Crystal record: Pd4Se4Te3S (P1)

This crystal was modelled from PdSeS (Pca21; itself made from PdS2 by substitution) by replacing 75% of the S by Te in an ordered pattern.

VASP relaxed the cell in PBEsol, with PBE PAW potentials (S, Se, Pd, Te), a 450 eV cutoff, Gaussian smearing of 0.1 eV. A copy was also relaxed with the machine-learned potential PET-OMAD-S.

Computing times, on virtual CPUs of a shared server
Method | k-points | One run
PBEsol (VASP) | 6×6×5 | 2.8 min on 4 CPUs
PET-OMAD-S | n/a | under 1 s on 1 CPU
One run is the wall time to compute the 12-atom cell from scratch, at fixed geometry with those k-points, plus any analysis of its bands, orbitals and charges, which differs between methods.

The cell's proportions changed by 30% as it relaxed. The formation energy's elemental references include the S8 molecule.

The crystal is triclinic (P1). Its primitive cell in POSCAR format:
Pd4Se4Te3S
1.0
6.2803 -0.0081 0.0072
-0.0076 6.2684 -0.0021
0.0015 -0.0169 6.3205
Te S Se Pd
3 1 4 4
Direct
0.1279 0.3732 0.8756
0.8734 0.6262 0.376
0.621 0.6254 0.8752
0.3943 0.3533 0.3957
0.3785 0.8713 0.1236
0.608 0.1418 0.606
0.1186 0.8735 0.6183
0.8793 0.1313 0.1207
0.0061 0.2428 0.4934
0.4854 0.7523 0.4955
0.5011 0.2436 0.0209
0.0063 0.7652 0.9991

At 0 K, PET-OMAD-S finds no imaginary vibration at the zone centre.

Formation energy (eV/atom): PBEsol gives −0.284, PET-OMAD-S gives −0.276
Volume per atom (Å³): PBEsol gives 20.74, PET-OMAD-S gives 20.80
Bulk modulus (GPa): PET-OMAD-S gives 87

It has no band gap in PBEsol. Local-orbital PBE in the program CP2K disagrees on the volume per atom, giving 22.47 Å³.